Relaxed structures: Rh12CoNi3

The amount of Ir in Rh12CoNi3 was varied, by putting it in place of one Rh atom (site 1 of 5) in cells of 32 and 16 atoms. In each cell the atoms and the lattice relaxed.

Rh12CoNi3 (P4/mmm), spin-polarized, relaxed in PBEsol:
{"group": "P4/mmm", "cell": {"a": 3.721, "c": 14.896}, "sites": [["Co", "1a", 0, 0, 0], ["Ni", "1b", 0, 0, 0.5], ["Ni", "2g", 0, 0, 0.2513], ["Rh", "1c", 0.5, 0.5, 0], ["Rh", "1d", 0.5, 0.5, 0.5], ["Rh", "2h", 0.5, 0.5, 0.2497], ["Rh", "4i", 0, 0.5, 0.1245], ["Rh", "4i", 0, 0.5, 0.375]]}

Rh12CoNi3 (P4/mmm), spin-polarized, relaxed in HSE12s (doubtful):
{"group": "P4/mmm", "cell": {"a": 3.813, "c": 15.138}, "sites": [["Co", "1a", 0, 0, 0], ["Ni", "1b", 0, 0, 0.5], ["Ni", "2g", 0, 0, 0.2501], ["Rh", "1c", 0.5, 0.5, 0], ["Rh", "1d", 0.5, 0.5, 0.5], ["Rh", "2h", 0.5, 0.5, 0.2496], ["Rh", "4i", 0, 0.5, 0.1258], ["Rh", "4i", 0, 0.5, 0.3742]]}

Rh12CoNi3 (P4/mmm), spin-polarized, relaxed in HSE06:
{"group": "P4/mmm", "cell": {"a": 3.76, "c": 14.924}, "sites": [["Co", "1a", 0, 0, 0], ["Ni", "1b", 0, 0, 0.5], ["Ni", "2g", 0, 0, 0.2506], ["Rh", "1c", 0.5, 0.5, 0], ["Rh", "1d", 0.5, 0.5, 0.5], ["Rh", "2h", 0.5, 0.5, 0.2496], ["Rh", "4i", 0, 0.5, 0.1247], ["Rh", "4i", 0, 0.5, 0.3748]]}

Ir substituting for Rh (site 1 of 5) in Rh12CoNi3 (P4/mmm), 4.17% Ir, spin-polarized, relaxed in r2SCAN:
{"group": "I4/mmm", "cell": {"a": 5.308, "c": 29.929}, "sites": [["Co", "4c", 0, 0.5, 0], ["Ir", "2a", 0, 0, 0], ["Ni", "4d", 0, 0.5, 0.25], ["Ni", "8g", 0, 0.5, 0.1255], ["Rh", "2b", 0, 0, 0.5], ["Rh", "4e", 0, 0, 0.1251], ["Rh", "4e", 0, 0, 0.25], ["Rh", "4e", 0, 0, 0.3747], ["Rh", "16m", 0.2499, 0.2499, 0.4377], ["Rh", "16m", 0.2499, 0.2499, 0.1875]]}

Ir substituting for Rh (site 1 of 5) in Rh12CoNi3 (P4/mmm), 4.17% Ir, spin-polarized, relaxed in PBEsol:
{"group": "I4/mmm", "cell": {"a": 5.267, "c": 29.762}, "sites": [["Co", "4c", 0, 0.5, 0], ["Ir", "2a", 0, 0, 0], ["Ni", "4d", 0, 0.5, 0.25], ["Ni", "8g", 0, 0.5, 0.1257], ["Rh", "2b", 0, 0, 0.5], ["Rh", "4e", 0, 0, 0.125], ["Rh", "4e", 0, 0, 0.2499], ["Rh", "4e", 0, 0, 0.3748], ["Rh", "16m", 0.2498, 0.2498, 0.4377], ["Rh", "16m", 0.25, 0.25, 0.1875]]}

Ir substituting for Rh (site 1 of 5) in Rh12CoNi3 (P4/mmm), 8.33% Ir, spin-polarized, relaxed in r2SCAN:
{"group": "P4/mmm", "cell": {"a": 3.747, "c": 15.006}, "sites": [["Co", "1a", 0, 0, 0], ["Ir", "1c", 0.5, 0.5, 0], ["Ni", "1b", 0, 0, 0.5], ["Ni", "2g", 0, 0, 0.2519], ["Rh", "1d", 0.5, 0.5, 0.5], ["Rh", "2h", 0.5, 0.5, 0.2505], ["Rh", "4i", 0, 0.5, 0.125], ["Rh", "4i", 0, 0.5, 0.3751]]}

Ir substituting for Rh (site 1 of 5) in Rh12CoNi3 (P4/mmm), 8.33% Ir, spin-polarized, relaxed in PBEsol:
{"group": "P4/mmm", "cell": {"a": 3.722, "c": 14.909}, "sites": [["Co", "1a", 0, 0, 0], ["Ir", "1c", 0.5, 0.5, 0], ["Ni", "1b", 0, 0, 0.5], ["Ni", "2g", 0, 0, 0.2512], ["Rh", "1d", 0.5, 0.5, 0.5], ["Rh", "2h", 0.5, 0.5, 0.2504], ["Rh", "4i", 0, 0.5, 0.1247], ["Rh", "4i", 0, 0.5, 0.3751]]}

Ir substituting for Rh (site 1 of 5) in Rh12CoNi3 (P4/mmm), 8.33% Ir, spin-polarized, relaxed in HSE12s (doubtful):
{"group": "P4/mmm", "cell": {"a": 3.786, "c": 15.025}, "sites": [["Co", "1a", 0, 0, 0], ["Ir", "1c", 0.5, 0.5, 0], ["Ni", "1b", 0, 0, 0.5], ["Ni", "2g", 0, 0, 0.2521], ["Rh", "1d", 0.5, 0.5, 0.5], ["Rh", "2h", 0.5, 0.5, 0.2465], ["Rh", "4i", 0, 0.5, 0.125], ["Rh", "4i", 0, 0.5, 0.3729]]}

Ir substituting for Rh (site 1 of 5) in Rh12CoNi3 (P4/mmm), 8.33% Ir, spin-polarized, relaxed in HSE06 (doubtful):
{"group": "P4/mmm", "cell": {"a": 3.765, "c": 14.986}, "sites": [["Co", "1a", 0, 0, 0], ["Ir", "1c", 0.5, 0.5, 0], ["Ni", "1b", 0, 0, 0.5], ["Ni", "2g", 0, 0, 0.2524], ["Rh", "1d", 0.5, 0.5, 0.5], ["Rh", "2h", 0.5, 0.5, 0.2481], ["Rh", "4i", 0, 0.5, 0.1252], ["Rh", "4i", 0, 0.5, 0.3739]]}
